VSn3S2Se6 (P3m1)

VSn3S2Se6 was built from TaSn3S2Se6 (P3m1; itself made from SnSe2 by substitution) by replacing Ta by V.

We optimised the atoms and lattice with plane-wave r2SCAN+rVV10 in VASP, keeping the symmetry. We then ran N12 (VASP) on the result. For comparison we relaxed it with rev-vdW-DF2 (VASP).

Computing times, on virtual CPUs of a shared Intel Xeon server
Method | k-points | One run
r2SCAN+rVV10 (VASP) | 11×11×2 | not given
rev-vdW-DF2 (VASP) | 11×11×2 | not given
N12 (VASP) | 11×11×2 | not given
PBEsol+DMFT (w2dynamics) | 10×10×2 | 8.7 min on 8 CPUs
One run is the wall time to compute the 12-atom cell from scratch, at fixed geometry with those k-points, plus any analysis of its bands, orbitals and charges, which differs between methods. DMFT's k-points and times are for primitive cells, which can have fewer atoms, and one run covers its bands and all the iterations of its loop.

A machine-learned potential finds that this structure, once disturbed, distorts and gains at least 12 meV per atom. r2SCAN+rVV10 tends to overstate a metal's moments. The formation energy's elemental references include the S8 molecule. N12 is a nonseparable gradient functional of the Minnesota family, fitted to molecules and solids. The density of states is a broadened average over interpolated bands, and can be 20% or more from the value at the Fermi level itself. The spins were started parallel, and another order may lie lower.

The crystal is trigonal, P3m1 (No. 156), with a = 3.730 Å, c = 24.108 Å. Its sites are S 1b (1/3, 2/3, 0.3009), 1b (1/3, 2/3, 0.8145); Se 1c (2/3, 1/3, 0.1938), 1b (1/3, 2/3, 0.0746), 1c (2/3, 1/3, 0.4235), 1c (2/3, 1/3, 0.6878), 1b (1/3, 2/3, 0.5570), 1c (2/3, 1/3, 0.9410); Sn 1a (0, 0, 0.0077), 1a (0, 0, 0.4901), 1a (0, 0, 0.7542); V 1a (0, 0, 0.2550).

Property | r2SCAN+rVV10 | rev-vdW-DF2 | N12
Formation energy (eV/atom) | −0.533 | −0.424 | n/a
Spin moment per atom (μB) | 0.08 | 0.09 | 0.09
Volume per atom (Å³) | 24.21 | 23.93 | n/a
Density of states within 0.4 eV of E_F (states/eV per atom) | 0.25 | 0.34 | 0.34

It has no band gap in r2SCAN+rVV10, and the states at the Fermi level are mainly V d and Se p. The hybrid HSE06 in the program VASP has no result, as it failed a test of convergence. Dynamical mean-field theory (PBEsol+DMFT in w2dynamics; U = 4.9 eV and J = 0.64 eV on V d; a static U of 3 eV on S p and 3 eV on Se p) describes the paramagnet at 600 K. Such results depend on U and J, and some true Mott insulators stay metals. The paramagnet is a metal whose quasiparticles are damped, so its mass enhancement is rough. It has a mass enhancement of 2.2 and unscreened d moments of up to 1.3 μB.